Relaxed structures: CaMn2Bi2

Films of CaMn2Bi2 with (010) faces were cut to different thicknesses. Each has the bulk's composition, and bare surfaces. The in-plane lattice was held at the bulk's, and all atoms relaxed.

CaMn2Bi2 (P21/m), spin-polarized, not the ground state, relaxed in PBEsol:
{"group": "P2_1/m", "cell": {"a": 7.535, "b": 4.056, "c": 7.732, "beta": 96.24}, "sites": [["Bi", "2e", 0.2504, 0.75, 0.6196], ["Bi", "2e", 0.2964, 0.25, 0.0712], ["Ca", "2e", 0.0309, 0.75, 0.2405], ["Mn", "2e", 0.3913, 0.25, 0.4286], ["Mn", "2e", 0.4806, 0.25, 0.7746]]}

The (010) surface of CaMn2Bi2 (P21/m), 4.0 Å film, spin-polarized, not the ground state, relaxed in PBEsol:
10
Lattice="7.7316 0.0041 0 -0.8244 7.4919 0 0 0 15.0248" pbc="T T F"
Bi 0.411 2.059 6.145
Bi 2.66 5.536 6.08
Mn 3.036 2.854 6.686
Ca 5.83 0.007 6.923
Mn 5.913 3.341 7.216
Mn 0.994 4.155 7.809
Ca 1.077 7.489 8.102
Mn 3.871 4.642 8.339
Bi 4.248 1.96 8.945
Bi 6.496 5.437 8.88

The (010) surface of CaMn2Bi2 (P21/m), 6.1 Å film, spin-polarized, not the ground state, relaxed in PBEsol:
15
Lattice="7.7316 0.0041 0 -0.8244 7.4919 0 0 0 17.0497" pbc="T T F"
Ca 5.132 7.286 6.229
Bi 2.393 5.456 6.333
Bi 0.308 2.275 6.545
Mn 2.931 2.942 7.163
Mn 5.65 3.477 7.192
Ca 1.865 0.134 8.525
Bi 4.683 1.298 8.525
Mn 1.058 4.191 8.525
Mn 3.893 4.928 8.525
Bi 6.498 5.703 8.525
Mn 2.931 2.942 9.887
Mn 5.65 3.477 9.858
Bi 0.308 2.275 10.505
Bi 2.393 5.456 10.717
Ca 5.132 7.286 10.82

The (010) surface of CaMn2Bi2 (P21/m), 8.1 Å film, spin-polarized, not the ground state, relaxed in PBEsol:
20
Lattice="7.7316 0.0041 0 -0.8244 7.4919 0 0 0 19.0745" pbc="T T F"
Bi 0.293 2.386 6.345
Bi 2.789 5.435 6.382
Ca 5.236 7.374 6.602
Mn 2.939 2.869 6.901
Mn 5.595 3.673 6.853
Ca 1.901 0.155 8.167
Mn 1.234 4.011 8.453
Bi 4.669 1.748 8.646
Mn 4.012 4.567 8.705
Bi 6.595 5.41 8.767
Bi 0.312 2.086 10.307
Mn 2.895 2.929 10.369
Bi 2.238 5.748 10.429
Mn 5.674 3.485 10.622
Ca 5.006 7.341 10.907
Mn 1.312 3.823 12.222
Mn 3.968 4.627 12.173
Ca 1.671 0.122 12.473
Bi 4.118 2.061 12.692
Bi 6.614 5.11 12.729
